Relaxed structures: TaSe2

In TaSe2, every Se atom was replaced by S or Te. Each began in the structure of TaSe2, and the atoms and the lattice relaxed within its symmetry.

TaSe2 (Fmm2), relaxed in r2SCAN+D3(BJ)-ATM (our DFT code):
{"group": "Fmm2", "cell": {"a": 3.462, "b": 13.147, "c": 5.963}, "sites": [["Se", "8c", 0, 0.1262, 0.3379], ["Ta", "4a", 0, 0, 0.0041]]}

TaSe2 (Fmm2), relaxed in rev-vdW-DF2 (CP2K):
{"group": "Fmm2", "cell": {"a": 3.469, "b": 13.095, "c": 5.972}, "sites": [["Se", "8c", 0, 0.1285, 0.3379], ["Ta", "4a", 0, 0, 0.0041]]}

TaS2 (Fmm2), unstable to distortion according to a learned potential, relaxed in r2SCAN+D3(BJ)-ATM (our DFT code):
{"group": "Fmm2", "cell": {"a": 3.33, "b": 12.472, "c": 5.743}, "sites": [["S", "8c", 0, 0.1244, 0.3378], ["Ta", "4a", 0, 0, 0.0043]]}

TaS2 (Fmm2), unstable to distortion according to a learned potential, relaxed in rev-vdW-DF2 (CP2K):
{"group": "Fmm2", "cell": {"a": 3.322, "b": 12.247, "c": 5.717}, "sites": [["S", "8c", 0, 0.128, 0.3379], ["Ta", "4a", 0, 0, 0.0041]]}

TaTe2 (Fmm2), unstable to distortion according to a learned potential, relaxed in r2SCAN+D3(BJ)-ATM (our DFT code):
{"group": "Fmm2", "cell": {"a": 3.701, "b": 14.212, "c": 6.366}, "sites": [["Ta", "4a", 0, 0, 0.0039], ["Te", "8c", 0, 0.1273, 0.338]]}

TaTe2 (Fmm2), unstable to distortion according to a learned potential, relaxed in rev-vdW-DF2 (CP2K):
{"group": "Fmm2", "cell": {"a": 3.727, "b": 14.24, "c": 6.403}, "sites": [["Ta", "4a", 0, 0, 0.0038], ["Te", "8c", 0, 0.129, 0.338]]}

TaS2 (Fmm2), held on the lattice of TaSe2, relaxed in r2SCAN+D3(BJ) (our DFT code):
{"group": "Fmm2", "cell": {"a": 3.458, "b": 13.035, "c": 5.952}, "sites": [["S", "8c", 0, 0.1166, 0.3378], ["Ta", "4a", 0, 0, 0.0043]]}

TaS2 (Fmm2), held on the lattice of TaSe2, relaxed in rVV10 (our DFT code):
{"group": "Fmm2", "cell": {"a": 3.51, "b": 13.105, "c": 6.03}, "sites": [["S", "8c", 0, 0.1177, 0.3379], ["Ta", "4a", 0, 0, 0.0042]]}

TaS2 (Fmm2), held on the lattice of TaSe2, relaxed in r2SCAN+D3(BJ)-ATM (our DFT code):
{"group": "Fmm2", "cell": {"a": 3.461, "b": 13.145, "c": 5.964}, "sites": [["S", "8c", 0, 0.1155, 0.3378], ["Ta", "4a", 0, 0, 0.0043]]}

TaS2 (Fmm2), held on the lattice of TaSe2, relaxed in HSE06+D3(BJ) (our DFT code):
{"group": "Fmm2", "cell": {"a": 3.404, "b": 12.488, "c": 5.851}, "sites": [["S", "8c", 0, 0.1221, 0.3378], ["Ta", "4a", 0, 0, 0.0043]]}

TaS2 (Fmm2), held on the lattice of TaSe2, relaxed in rev-vdW-DF2 (CP2K):
{"group": "Fmm2", "cell": {"a": 3.47, "b": 13.096, "c": 5.971}, "sites": [["S", "8c", 0, 0.1171, 0.3378], ["Ta", "4a", 0, 0, 0.0042]]}
